Relaxed structures: CuMnAs

One point defect at a time was put into CuMnAs: Mn vacancy; As vacancy. The perfect cell has 24 atoms. Its lattice was held, and the atoms relaxed.

A neutral Mn vacancy in CuMnAs (P4/nmm), 24-atom cell, spin-polarized, relaxed in PBE (VASP):
{"group": "I4mm", "cell": {"a": 7.363, "c": 12.84}, "sites": [["As", "2a", 0, 0, 0.1525], ["As", "2a", 0, 0, 0.6309], ["As", "4b", 0, 0.5, 0.1363], ["As", "8c", 0.247, 0.247, 0.8636], ["Cu", "8d", 0, 0.2439, 0.0033], ["Cu", "8d", 0, 0.2528, 0.495], ["Mn", "2a", 0, 0, 0.8277], ["Mn", "4b", 0, 0.5, 0.3265], ["Mn", "8c", 0.2469, 0.2469, 0.6726]]}

A neutral As vacancy in CuMnAs (P4/nmm), 24-atom cell, spin-polarized, relaxed in PBE (VASP):
{"group": "I4mm", "cell": {"a": 7.363, "c": 12.84}, "sites": [["As", "2a", 0, 0, 0.1357], ["As", "4b", 0, 0.5, 0.1349], ["As", "8c", 0.2492, 0.2492, 0.3643], ["Cu", "8d", 0, 0.2404, 0.5079], ["Cu", "8d", 0, 0.25, 0.9978], ["Mn", "2a", 0, 0, 0.3312], ["Mn", "2a", 0, 0, 0.8022], ["Mn", "4b", 0, 0.5, 0.3249], ["Mn", "8c", 0.2459, 0.2459, 0.6736]]}
